Crystal record: La4Ag2InGa (R-3m)

The starting structure is a calculated one from the Alexandria database (agm004798746).

The geometry is from r2SCAN (VASP, 450 eV cutoff) under symmetry constraints. Single-point runs followed with the hybrid HSE06 (VASP). Values from PBEsol (VASP) and the machine-learned potential PET-OMat-S follow a separate relaxation.

Computing times, on virtual CPUs of a shared Intel Xeon server
Method | k-points | One run
r2SCAN (VASP) | 8×8×8 | 4.1 min on 8 CPUs
PBEsol (VASP) | 8×8×8 | 3 min on 4 CPUs
HSE06 (VASP) | 6×6×6 | 46 min on 16 CPUs
PET-OMat-S | n/a | under 1 s on 1 CPU
One run is the wall time to compute the 8-atom cell from scratch, at fixed geometry with those k-points, plus any analysis of its bands, orbitals and charges, which differs between methods. HSE06 (VASP) takes its exact exchange from every second k-point along each axis.

HSE06 tends to make a metal's bands too wide and its moments too large, so a GGA is often nearer to measurement. The density of states is a broadened average over interpolated bands, and can be 20% or more from the value at the Fermi level itself.

The crystal is trigonal (R-3m). Its primitive cell in fractional coordinates:
a, b, c = 5.445, 5.445, 9.432 Å; α, β, γ = 90°, 106.78°, 60°
Ga 0 0.5 0.5
Ag 0.4836 0.2582 0.2254
Ag 0.5164 0.7418 0.7746
In 0 0 0
La 0.7385 0.1307 0.6078
La 0.2615 0.8693 0.3922
La 0.2388 0.3806 0.8582
La 0.7612 0.6194 0.1418

At 0 K, PET-OMat-S finds a vibration that is very soft or unstable.

Method | Formation energy (eV/atom) | Volume per atom (Å³) | Bulk modulus (GPa) | Density of states at E_F (states/eV per atom)
r2SCAN | −0.472 | 28.54 | n/a | 0.89
HSE06 | n/a | n/a | n/a | 0.63
PBEsol | −0.383 | 27.08 | n/a | 1.11
PET-OMat-S | −0.412 | 28.72 | 47 | n/a

It has no band gap in r2SCAN, and the states at the Fermi level are mainly La d. It has none in HSE06 either.